Relaxed structures: Cu2Sc3GaO8

Biaxial strain was applied to Cu2Sc3GaO8 in the (11-20) plane. Positive strain is tensile. Indices refer to the conventional cell of the ordered crystal (R-3m). On the cubic axes of the simpler crystal in which Sc and Ga aren't told apart, (11-20) is of the type {110}. The atoms and the rest of the lattice relaxed, so that the only stress is the imposed one.

Cu2Sc3GaO8 (R-3m), spin-polarized, relaxed in PBE:
{"group": "R-3m", "cell": {"a": 6.228, "c": 14.774}, "sites": [["Cu", "6c", 0, 0, 0.3746], ["Ga", "3a", 0, 0, 0], ["O", "6c", 0, 0, 0.2405], ["O", "18h", 0.0298, 0.5149, 0.7501], ["Sc", "9d", 0, 0.5, 0.5]]}

Cu2Sc3GaO8 (R-3m), -3% biaxial strain in the (11-20) plane, spin-polarized, relaxed in PBE:
{"group": "C2/m", "cell": {"a": 10.171, "b": 6.424, "c": 5.915, "beta": 123.81}, "sites": [["Cu", "4i", 0.1155, 0, 0.3659], ["Ga", "2b", 0, 0.5, 0], ["O", "4i", 0.2412, 0.5, 0.2244], ["O", "4i", 0.2465, 0.5, 0.7672], ["O", "8j", 0.0032, 0.2768, 0.7603], ["Sc", "2d", 0, 0.5, 0.5], ["Sc", "4e", 0.25, 0.25, 0]]}

Cu2Sc3GaO8 (R-3m), -1.5% biaxial strain in the (11-20) plane, spin-polarized, relaxed in PBE:
{"group": "C2/m", "cell": {"a": 10.328, "b": 6.329, "c": 6.006, "beta": 123.81}, "sites": [["Cu", "4i", 0.1215, 0, 0.3715], ["Ga", "2b", 0, 0.5, 0], ["O", "4i", 0.2385, 0.5, 0.2228], ["O", "4i", 0.2436, 0.5, 0.7633], ["O", "8j", 0.0056, 0.275, 0.763], ["Sc", "2d", 0, 0.5, 0.5], ["Sc", "4e", 0.25, 0.25, 0]]}

Cu2Sc3GaO8 (R-3m), +1.5% biaxial strain in the (11-20) plane, spin-polarized, relaxed in PBE:
{"group": "C2/m", "cell": {"a": 10.642, "b": 6.132, "c": 6.189, "beta": 123.81}, "sites": [["Cu", "4i", 0.1265, 0, 0.3737], ["Ga", "2b", 0, 0.5, 0], ["O", "4i", 0.2314, 0.5, 0.216], ["O", "4i", 0.2375, 0.5, 0.7563], ["O", "8j", 0.0088, 0.2693, 0.7657], ["Sc", "2d", 0, 0.5, 0.5], ["Sc", "4e", 0.25, 0.25, 0]]}

Cu2Sc3GaO8 (R-3m), +3% biaxial strain in the (11-20) plane, spin-polarized, relaxed in PBE:
{"group": "C2/m", "cell": {"a": 10.8, "b": 6.058, "c": 6.28, "beta": 123.81}, "sites": [["Cu", "4i", 0.1243, 0, 0.3637], ["Ga", "2b", 0, 0.5, 0], ["O", "4i", 0.226, 0.5, 0.2083], ["O", "4i", 0.2349, 0.5, 0.7538], ["O", "8j", 0.0098, 0.2662, 0.7655], ["Sc", "2d", 0, 0.5, 0.5], ["Sc", "4e", 0.25, 0.25, 0]]}

Cu2Sc3GaO8 (R-3m), +3% biaxial strain in the (11-20) plane, other dimensions held, spin-polarized, relaxed in PBE:
{"group": "C2/m", "cell": {"a": 10.8, "b": 6.228, "c": 6.28, "beta": 123.81}, "sites": [["Cu", "4i", 0.1197, 0, 0.3523], ["Ga", "2b", 0, 0.5, 0], ["O", "4i", 0.2249, 0.5, 0.2029], ["O", "4i", 0.2368, 0.5, 0.7571], ["O", "8j", 0.0094, 0.2688, 0.7636], ["Sc", "2d", 0, 0.5, 0.5], ["Sc", "4e", 0.25, 0.25, 0]]}
